Relaxed structures: CuInIr4O8

A uniaxial stress strained CuInIr4O8 along [110]. Positive strain is tensile. The atoms and the rest of the lattice relaxed, so that the only stress is the imposed one.

CuInIr4O8 (F-43m), -1.2% uniaxial strain along [110], relaxed in PBE (VASP):
{"group": "Imm2", "cell": {"a": 6.218, "b": 6.327, "c": 8.936}, "sites": [["Cu", "2b", 0, 0.5, 0.748], ["In", "2a", 0, 0, 0.0024], ["Ir", "4c", 0.2468, 0, 0.6235], ["Ir", "4d", 0, 0.2472, 0.3764], ["O", "4c", 0.2155, 0.5, 0.3565], ["O", "4c", 0.2194, 0, 0.3913], ["O", "4d", 0, 0.2205, 0.6082], ["O", "4d", 0, 0.2848, 0.1439]]}

CuInIr4O8 (F-43m), +1.2% uniaxial strain along [110], relaxed in PBE (VASP):
{"group": "Imm2", "cell": {"a": 6.259, "b": 6.369, "c": 8.866}, "sites": [["Cu", "2b", 0, 0.5, 0.7476], ["In", "2a", 0, 0, 0.0025], ["Ir", "4c", 0.2469, 0, 0.6235], ["Ir", "4d", 0, 0.2472, 0.3765], ["O", "4c", 0.2133, 0.5, 0.3581], ["O", "4c", 0.217, 0, 0.3896], ["O", "4d", 0, 0.2179, 0.6099], ["O", "4d", 0, 0.2871, 0.1423]]}

CuInIr4O8 (F-43m), +2.4% uniaxial strain along [110], relaxed in PBE (VASP):
{"group": "Imm2", "cell": {"a": 6.223, "b": 6.445, "c": 8.832}, "sites": [["Cu", "2b", 0, 0.5, 0.7437], ["In", "2a", 0, 0, 0.0053], ["Ir", "4c", 0.2467, 0, 0.6236], ["Ir", "4d", 0, 0.2473, 0.3765], ["O", "4c", 0.2124, 0.5, 0.3593], ["O", "4c", 0.2156, 0, 0.3887], ["O", "4d", 0, 0.2174, 0.6105], ["O", "4d", 0, 0.2885, 0.1419]]}

CuInIr4O8 (F-43m), +2.4% uniaxial strain along [110], other dimensions held, relaxed in PBE (VASP):
{"group": "Imm2", "cell": {"a": 6.293, "b": 6.445, "c": 8.9}, "sites": [["Cu", "2b", 0, 0.5, 0.2487], ["In", "2a", 0, 0, 0.9971], ["Ir", "4c", 0.2468, 0, 0.3768], ["Ir", "4d", 0, 0.2474, 0.6239], ["O", "4c", 0.2107, 0.5, 0.6426], ["O", "4c", 0.2144, 0, 0.6103], ["O", "4d", 0, 0.2153, 0.391], ["O", "4d", 0, 0.2898, 0.8575]]}
